Monoclinic SrH4O2Br2 from first principles

The starting structure is a calculated one, made by putting other elements into a structure from the Materials Project or the Crystallography Open Database and relaxing it with the learned potential PET-OMat.

Structure relaxed by PBEsol in the program VASP. Relaxed separately: the hybrid HSE06 (our DFT code) and the machine-learned potential MACE-MPA-0.

Computing times, on virtual CPUs of a shared AMD EPYC server
Method | k-points | One run
PBEsol (VASP) | 4×4×6 | not given
MS0 (VASP) | 4×4×6 | not given
HSEsol (our DFT code) | 3×3×4 | 45 s on 1 CPU
HSE06 (our DFT code) | 3×3×4 | 42 s on 1 CPU
HSE06 (VASP) | 3×3×4 | not given
MACE-MPA-0 | n/a | under 1 s on 1 CPU
One run is the wall time to compute the 9-atom cell from scratch, at fixed geometry with those k-points, plus any analysis of its bands, orbitals and charges, which differs between methods. Semilocal runs correct the energies, forces and stresses of HSEsol (our DFT code), HSE06 (our DFT code) and HSE06 (VASP) for a coarse k-mesh, and a single run's time leaves them out.

The formation energy's elemental references include the Br2 molecule. The HSE06 k-mesh is coarse, which can put its gap about 0.05 eV off.

Property | PBEsol | HSE06 | MACE-MPA-0
Band gap (eV) | 4.79 | 5.95 | n/a
Formation energy (eV/atom) | −1.500 | −1.509 | −1.582
Volume per atom (Å³) | 20.76 | 21.70 | 21.10
Mean static permittivity | 4.4 | n/a | n/a
Bulk modulus (GPa) | n/a | 10 | 17

In PBEsol the gap is indirect; the valence edge is mainly Br p. LDA in our DFT code has no result, as its relaxation didn't settle in 14 steps. Local-orbital vdW-DF-C09 in the program SIESTA has no result, as its relaxation didn't settle in 14 steps.

At 0 K, PBEsol finds almost no stiffness against one strain, though HSE06 finds no imaginary vibration at the zone centre.

The crystal is monoclinic (C2/m). Its primitive cell in extended XYZ format, in Å:
9
Lattice="4.8487 -4.6557 -0.1477 4.8487 4.6557 -0.1477 -1.6842 0 4.1903" pbc="T T T"
H 5.525 -1.595 0.254
H 2.488 1.595 3.641
H 2.488 -1.595 3.641
H 5.525 1.595 0.254
O 4.849 -2.198 -0.148
O 4.849 2.198 -0.148
Br 1.064 0 2.853
Br 6.95 0 1.042
Sr 0 0 0